Relaxed structures: YAgOSe

Hydrostatic pressure was applied to YAgOSe. The atoms and the lattice relaxed at each pressure.

YAgOSe (R3m), at 4 GPa, relaxed in PBEsol (VASP):
{"group": "R3m", "cell": {"a": 3.781, "c": 16.699}, "sites": [["Ag", "3a", 0, 0, 0.7481], ["O", "3a", 0, 0, 0.9782], ["Se", "3a", 0, 0, 0.4972], ["Y", "3a", 0, 0, 0.2764]]}

YAgOSe (R3m), at 8 GPa, relaxed in PBEsol (VASP):
{"group": "R3m", "cell": {"a": 3.765, "c": 16.215}, "sites": [["Ag", "3a", 0, 0, 0.2531], ["O", "3a", 0, 0, 0.0205], ["Se", "3a", 0, 0, 0.5035], ["Y", "3a", 0, 0, 0.7229]]}

YAgOSe (R3m), at 12 GPa, relaxed in PBEsol (VASP):
{"group": "R3m", "cell": {"a": 3.752, "c": 15.812}, "sites": [["Ag", "3a", 0, 0, 0.2539], ["O", "3a", 0, 0, 0.0197], ["Se", "3a", 0, 0, 0.504], ["Y", "3a", 0, 0, 0.7224]]}

YAgOSe (R3m), at 16 GPa, relaxed in PBEsol (VASP):
{"group": "R3m", "cell": {"a": 3.741, "c": 15.463}, "sites": [["Ag", "3a", 0, 0, 0.2542], ["O", "3a", 0, 0, 0.0192], ["Se", "3a", 0, 0, 0.5045], ["Y", "3a", 0, 0, 0.7221]]}
